Computed properties of TiCu2 (P4/nmm)

TiCu2 was derived from TiAg2 (P4/nmm) by replacing Ag by Cu.

How was it computed?
r2SCAN: meta-GGA DFT (our DFT code), gave the structure
PBEsol: plane-wave DFT (our DFT code), relaxed for itself

Computing times, on virtual CPUs of a shared AMD EPYC server
Method | k-points | One run
r2SCAN (our DFT code) | 12×12×3 | 27 s on 1 CPU
PBEsol (our DFT code) | 12×12×3 | 24 s on 1 CPU
r2SCAN+rVV10 (VASP) | 12×12×3 | not given
OFR2 (VASP) | 12×12×3 | not given
HSE06 (our DFT code) | 10×10×3 | 43 s on 4 CPUs
HISS (our DFT code) | 10×10×3 | 41 s on 4 CPUs
One run is the wall time to compute the 6-atom cell from scratch, at fixed geometry with those k-points, plus any analysis of its bands, orbitals and charges, which differs between methods.

The cell's proportions changed by 46% as it relaxed. The plasma energy is the unscreened one, from the bands' slopes on the Fermi surface, which was sampled on a fine grid of its own, and not on the k-mesh. It is not the plasmon's energy, which is shifted by transitions between bands. Among metals that have been measured, Drude fits to optical data mostly come within 10% of such values for simple and noble metals. They are up to about 40% lower for transition metals and their compounds, and lower still for strongly correlated ones. The mean over directions is a root mean square. The product ρλ of resistivity and mean free path follows from the Fermi surface alone, which was sampled on a fine grid of its own, and not on the k-mesh. It assumes one mean free path λ for all electrons, and gives neither ρ nor λ by itself. The smaller it is, the less resistivity a thin film's or wire's surfaces add. As a guide to real films it is rough: among metals that have been measured, fits to resistivity against thickness match it for some, and are larger for most, at times tenfold. The mean over directions is a harmonic one.

Where are the atoms?
Tetragonal, P4/nmm (No. 129, origin choice 1), with a = 3.047 Å, c = 8.579 Å
Ti 2c (1/2, 0, 0.101)
Cu 2c (1/2, 0, 0.426), 2c (0, 1/2, 0.276)

What does the calculation predict?
Method | Formation energy (eV/atom) | Volume per atom (Å³) | Drude plasma energy (mean over directions), in eV | Resistivity times mean free path, ρλ (mean over directions), in 10⁻¹⁶ Ω m²
r2SCAN | −0.067 | 13.28 | 4.16 | 12.6
PBEsol | −0.069 | 13.04 | 4.12 | 12.6

It has no band gap in r2SCAN. It has none in HSE06 or HISS either.

What is known of its stability?
At 0 K, PBEsol finds an imaginary vibration in a supercell of 192 atoms, which may only come from too few k-points, though PBEsol in the program VASP finds no imaginary vibration at the zone centre.